Relaxed structures: CoPtNi2Si4

Films of CoPtNi2Si4 were cut with (001) or (100) faces. Each has the bulk's composition, and bare surfaces. Indices refer to the conventional cell of the ordered crystal (P21/m). The in-plane lattice was held at the bulk's, and all atoms relaxed.

CoPtNi2Si4 (P21/m), relaxed in PBE (CP2K):
{"group": "P2_1/m", "cell": {"a": 7.844, "b": 3.378, "c": 7.861, "beta": 95.84}, "sites": [["Co", "2e", 0.3523, 0.25, 0.1528], ["Ni", "2e", 0.1622, 0.25, 0.8558], ["Ni", "2e", 0.3458, 0.75, 0.6596], ["Pt", "2e", 0.1536, 0.75, 0.3439], ["Si", "2e", 0.0534, 0.25, 0.1211], ["Si", "2e", 0.1406, 0.25, 0.5645], ["Si", "2e", 0.3773, 0.75, 0.9564], ["Si", "2e", 0.4585, 0.75, 0.3584]]}

The (001) surface of CoPtNi2Si4 (P21/m), 7.7 Å film, relaxed in PBEsol (GPAW):
16
Lattice="7.7611 0 0 0 3.3578 0 0 0 19.747" pbc="T T F"
Si 0.617 0.839 6.55
Si 3.64 0.839 7.209
Pt 6.053 0.839 7.259
Ni 2.073 2.518 7.309
Co 4.349 2.518 8.645
Si 6.686 2.518 8.827
Ni 0.599 0.839 8.866
Si 2.176 2.518 9.567
Si 4.032 0.839 10.18
Si 7.282 0.839 10.92
Ni 5.608 2.518 10.881
Co 1.859 0.839 11.102
Ni 4.135 0.839 12.438
Pt 0.154 2.518 12.488
Si 2.568 2.518 12.538
Si 5.59 2.518 13.197

The (001) surface of CoPtNi2Si4 (P21/m), 7.7 Å film, relaxed in PBE (CP2K):
16
Lattice="7.8442 0 0 0 3.378 0 0 0 19.747" pbc="T T F"
Si 0.639 0.845 6.517
Si 3.712 0.845 7.177
Pt 6.14 0.845 7.233
Ni 2.123 2.534 7.273
Co 4.397 2.534 8.646
Si 6.753 2.534 8.823
Ni 0.604 0.845 8.859
Si 2.209 2.534 9.551
Si 4.066 0.845 10.196
Si 7.365 0.845 10.924
Ni 5.67 2.534 10.888
Co 1.878 0.845 11.101
Ni 4.152 0.845 12.474
Pt 0.134 2.534 12.514
Si 2.563 2.534 12.57
Si 5.635 2.534 13.23

The (100) surface of CoPtNi2Si4 (P21/m), 7.7 Å film, relaxed in PBEsol (GPAW):
16
Lattice="3.3578 0 0 0 7.7872 0 0 0 19.8939" pbc="T T F"
Si 0.839 0.764 6.625
Si 0.839 4.296 7.105
Pt 2.518 2.533 7.224
Ni 0.839 6.487 7.537
Ni 2.518 4.807 8.75
Co 0.839 0.958 8.879
Si 2.518 7.155 8.975
Si 2.518 2.484 9.601
Si 0.839 4.529 10.293
Si 0.839 7.645 10.919
Co 2.518 6.055 11.015
Ni 0.839 2.205 11.144
Ni 2.518 0.525 12.357
Pt 0.839 4.48 12.669
Si 2.518 2.717 12.789
Si 2.518 6.249 13.269

The (100) surface of CoPtNi2Si4 (P21/m), 7.7 Å film, relaxed in PBE (CP2K):
16
Lattice="3.378 0 0 0 7.8608 0 0 0 19.8939" pbc="T T F"
Si 0.845 0.802 6.587
Si 0.845 4.358 7.063
Pt 2.534 2.578 7.201
Ni 0.845 6.57 7.498
Ni 2.534 4.854 8.753
Co 0.845 0.958 8.866
Si 2.534 7.216 8.972
Si 2.534 2.513 9.59
Si 0.845 4.566 10.304
Si 0.845 7.724 10.922
Co 2.534 6.121 11.028
Ni 0.845 2.225 11.141
Ni 2.534 0.509 12.396
Pt 0.845 4.502 12.693
Si 2.534 2.721 12.831
Si 2.534 6.277 13.307
